Relaxed structures: Fe4Co7Pt3

The amount of Ag in Fe4Co7Pt3 was varied, by putting it in place of one Fe atom (site 1 of 4) in cells of 28 and 14 atoms. In each cell the atoms and the lattice relaxed.

Fe4Co7Pt3 (P4mm), spin-polarized, relaxed in r2SCAN:
{"group": "P4mm", "cell": {"a": 2.806, "c": 21.706}, "sites": [["Co", "1b", 0.5, 0.5, 0.0858], ["Co", "1b", 0.5, 0.5, 0.2145], ["Co", "1b", 0.5, 0.5, 0.3732], ["Co", "1b", 0.5, 0.5, 0.5034], ["Co", "1b", 0.5, 0.5, 0.634], ["Co", "1b", 0.5, 0.5, 0.7641], ["Co", "1b", 0.5, 0.5, 0.925], ["Fe", "1a", 0, 0, 0.1499], ["Fe", "1a", 0, 0, 0.4361], ["Fe", "1a", 0, 0, 0.5688], ["Fe", "1a", 0, 0, 0.7014], ["Pt", "1a", 0, 0, 0.0064], ["Pt", "1a", 0, 0, 0.2935], ["Pt", "1a", 0, 0, 0.844]]}

Fe4Co7Pt3 (P4mm), spin-polarized, relaxed in HSE12s:
{"group": "P4mm", "cell": {"a": 2.901, "c": 21.851}, "sites": [["Co", "1b", 0.5, 0.5, 0.0812], ["Co", "1b", 0.5, 0.5, 0.217], ["Co", "1b", 0.5, 0.5, 0.3678], ["Co", "1b", 0.5, 0.5, 0.5021], ["Co", "1b", 0.5, 0.5, 0.6358], ["Co", "1b", 0.5, 0.5, 0.7704], ["Co", "1b", 0.5, 0.5, 0.9256], ["Fe", "1a", 0, 0, 0.1494], ["Fe", "1a", 0, 0, 0.4366], ["Fe", "1a", 0, 0, 0.5689], ["Fe", "1a", 0, 0, 0.7012], ["Pt", "1a", 0, 0, 0.0064], ["Pt", "1a", 0, 0, 0.293], ["Pt", "1a", 0, 0, 0.8445]]}

Ag substituting for Fe (site 1 of 4) in Fe4Co7Pt3 (P4mm), 12.5% Ag, spin-polarized, relaxed in r2SCAN:
28
Lattice="-2.7694 2.7694 0 -2.7694 -2.7694 0 2.7694 0 22.6918" pbc="T T T"
Co -1.385 -1.385 1.684
Co -1.385 1.385 1.684
Fe -2.769 0 3.396
Ag 0 0 3.402
Co -1.385 -1.385 5.124
Co -1.385 1.385 5.124
Pt -2.769 0 6.868
Pt 0 0 6.888
Co -1.385 -1.385 8.652
Co -1.385 1.385 8.652
Fe -2.769 0 10.038
Fe 0 0 10.036
Co -1.385 -1.385 11.516
Co -1.385 1.385 11.516
Fe -2.769 0 12.952
Fe 0 0 12.952
Co -1.385 -1.385 14.387
Co -1.385 1.385 14.387
Fe -2.769 0 15.868
Fe 0 0 15.866
Co -1.385 -1.385 17.252
Co -1.385 1.385 17.252
Pt -2.769 0 19.021
Pt 0 0 19.022
Co -1.385 -1.385 20.803
Co -1.385 1.385 20.803
Pt -2.769 0 22.615
Pt 0 0 22.618

Ag substituting for Fe (site 1 of 4) in Fe4Co7Pt3 (P4mm), 12.5% Ag, spin-polarized, relaxed in PBEsol:
28
Lattice="-2.7267 2.7267 0 -2.7267 -2.7267 0 2.7267 0 22.6078" pbc="T T T"
Co -1.363 -1.363 1.692
Co -1.363 1.363 1.692
Fe -2.727 0 3.364
Ag 0 0 3.382
Co -1.363 -1.363 5.076
Co -1.363 1.363 5.076
Pt -2.727 0 6.816
Pt 0 0 6.807
Co -1.363 -1.363 8.624
Co -1.363 1.363 8.624
Fe -2.727 0 10.006
Fe 0 0 10.007
Co -1.363 -1.363 11.46
Co -1.363 1.363 11.46
Fe -2.727 0 12.903
Fe 0 0 12.904
Co -1.363 -1.363 14.347
Co -1.363 1.363 14.347
Fe -2.727 0 15.799
Fe 0 0 15.8
Co -1.363 -1.363 17.183
Co -1.363 1.363 17.183
Pt -2.727 0 18.992
Pt 0 0 18.991
Co -1.363 -1.363 20.748
Co -1.363 1.363 20.748
Pt 0 0 22.531
Pt -2.727 0 22.552

Ag substituting for Fe (site 1 of 4) in Fe4Co7Pt3 (P4mm), 25% Ag, spin-polarized, relaxed in r2SCAN (doubtful):
14
Lattice="2.7668 0 0 0 2.7668 0 0 0 23.1557" pbc="T T T"
Co 1.383 1.383 1.535
Ag 0 0 3.474
Co 1.383 1.383 5.412
Pt 0 0 7.168
Co 1.383 1.383 8.946
Fe 0 0 10.328
Co 1.383 1.383 11.81
Fe 0 0 13.246
Co 1.383 1.383 14.684
Fe 0 0 16.164
Co 1.383 1.383 17.551
Pt 0 0 19.32
Co 1.383 1.383 21.107
Pt 0 0 22.924

Ag substituting for Fe (site 1 of 4) in Fe4Co7Pt3 (P4mm), 25% Ag, spin-polarized, relaxed in PBEsol:
14
Lattice="2.728 0 0 0 2.728 0 0 0 22.962" pbc="T T T"
Co 1.364 1.364 1.544
Ag 0 0 3.433
Co 1.364 1.364 5.326
Pt 0 0 7.036
Co 1.364 1.364 8.854
Fe 0 0 10.234
Co 1.364 1.364 11.688
Fe 0 0 13.131
Co 1.364 1.364 14.575
Fe 0 0 16.026
Co 1.364 1.364 17.409
Pt 0 0 19.216
Co 1.364 1.364 20.966
Pt 0 0 22.777

Ag substituting for Fe (site 1 of 4) in Fe4Co7Pt3 (P4mm), 25% Ag, spin-polarized, relaxed in HSE06 (doubtful: the result may have an error that comes from the set-up or the analysis):
14
Lattice="2.8305 0 0 0 2.8305 0 0 0 23.3348" pbc="T T T"
Co 1.415 1.415 1.429
Ag 0 0 3.466
Co 1.415 1.415 5.508
Pt 0 0 7.302
Co 1.415 1.415 9.004
Fe 0 0 10.46
Co 1.415 1.415 11.924
Fe 0 0 13.371
Co 1.415 1.415 14.82
Fe 0 0 16.281
Co 1.415 1.415 17.741
Pt 0 0 19.427
Co 1.415 1.415 21.241
Pt 0 0 23.037
